Computed properties of NaCuCl2 (Amm2)

NaCuCl2 was derived from NaAgCl2 (Amm2; itself made from AgCl by substitution) by replacing Ag by Cu.

GPAW relaxed the cell in PBEsol, with GPAW's PBE PAW data sets, plane waves to 550 eV, Gaussian smearing of 0.1 eV. A copy was also relaxed with the machine-learned potential PET-OMAD-S.

Computing times, on virtual CPUs of a shared server
Method | k-points | One run
PBEsol (GPAW) | 9×10×10 | 2.8 min on 2 CPUs
PET-OMAD-S | n/a | under 1 s on 1 CPU
One run is the wall time to compute the 4-atom cell from scratch, at fixed geometry with those k-points, plus any analysis of its bands, orbitals and charges, which differs between methods.

A machine-learned potential finds that this structure, once disturbed, distorts and gains at least 101 meV per atom.

The crystal is orthorhombic (Amm2). Its primitive cell in extended XYZ format, in Å:
4
Lattice="3.5458 0 0 0 1.7275 6.2585 0 -1.7275 6.2585" pbc="T T T"
Na 0 0 5.191
Cl 0 0 1.259
Cl 1.773 0 10.419
Cu 1.773 0 8.164

Na has 6 Cl at 2.68 to 2.90 Å; Cu has 5 Cl at 2.26 to 2.56 Å.

Band gap (eV): PBEsol gives 0.68
Formation energy (eV/atom): PBEsol gives −1.021, PET-OMAD-S gives −0.994
Volume per atom (Å³): PBEsol gives 19.17, PET-OMAD-S gives 19.23

In PBEsol the gap is indirect; the valence edge is mainly Cu d; the conduction edge is mainly Cu s and Cl s.

At 0 K, PET-OMAD-S finds it unstable, with imaginary vibration at the zone centre (down to 92i cm⁻¹).